Computed properties of Ag2PtCuAl2 (C2)

This crystal was derived from Ir2PtCuAl2 (C2; itself made from Al2Cu by substitution) by replacing Ir by Ag.

How was it computed?
Structure relaxed by r2SCAN in a DFT program. Relaxed separately: PBEsol.

Computing times, on virtual CPUs of a shared AMD EPYC server
Method | k-points | One run
r2SCAN | 9×9×9 | 1.7 min on 1 CPU
PBEsol | 9×9×9 | 92 s on 1 CPU
r2SCAN+rVV10 | 9×9×9 | 2.4 min on 2 CPUs
HSE06 | 7×7×7 | 71 s on 4 CPUs
HSE03+SOC | 7×7×7 | 2.2 min on 16 CPUs
One run is the wall time to compute the 6-atom cell from scratch, at fixed geometry with those k-points, plus any analysis of its bands, orbitals and charges, which differs between methods.

The plasma energy is the unscreened one, from the bands' slopes on the Fermi surface, which was sampled on a fine grid of its own, and not on the k-mesh. It is not the plasmon's energy, which is shifted by transitions between bands. Among metals that have been measured, Drude fits to optical data mostly come within 10% of such values for simple and noble metals. They are up to about 40% lower for transition metals and their compounds, and lower still for strongly correlated ones. The mean over directions is a root mean square. Spin-orbit coupling can matter with Pt: in tests on metals with 5d elements, it lowered the plasma energy by 5% typically and 17% at most. The resistivity is only the part that phonons cause in a perfect, ordered crystal, by the Boltzmann equation with harmonic phonons and no thermal expansion. In tests, half of 74 compounds measured 1.1 to 2 times r2SCAN's value, or 1.2 to 2.1 times PBEsol's, in part from their defects. A quarter measured more, carbides often several times as much, and a few about a third less than was computed. Spin-orbit coupling is left out, and can matter with Pt: in tests with Ta, W, Re, Ir and Pt, leaving it out put the resistivity 4 to 36% low. The mean over directions is the inverse of the mean conductivity, and is near a polycrystal's value.

Where are the atoms?
The crystal is monoclinic (C2). Its primitive cell in POSCAR format:
Ag2PtCuAl2
1.0
4.2839 -2.6581 0.1343
4.2839 2.6581 0.1343
-3.1916 0 3.9568
Al Cu Ag Pt
2 1 2 1
Direct
0.5811 0.9105 0.0096
0.0895 0.4189 0.9904
0.0652 0.9348 0
0.7066 0.5335 0.3697
0.4665 0.2934 0.6303
0.0911 0.9089 0.5

What is known of its stability?
At 0 K, r2SCAN finds an imaginary vibration in a supercell of 162 atoms, which may only come from too few k-points, though PBEsol finds no imaginary vibration in a supercell of 162 atoms.

What does the calculation predict?
Formation energy (eV/atom): r2SCAN gives −0.310, PBEsol gives −0.311
Volume per atom (Å³): r2SCAN gives 15.40, PBEsol gives 15.06
Resistivity from phonons at 300 K (mean over directions), in μΩ cm: PBEsol gives 16.6
Drude plasma energy (mean over directions), in eV: r2SCAN gives 5.46, PBEsol gives 5.37

It has no band gap in r2SCAN. It has none in HSE06 or HSE03+SOC either.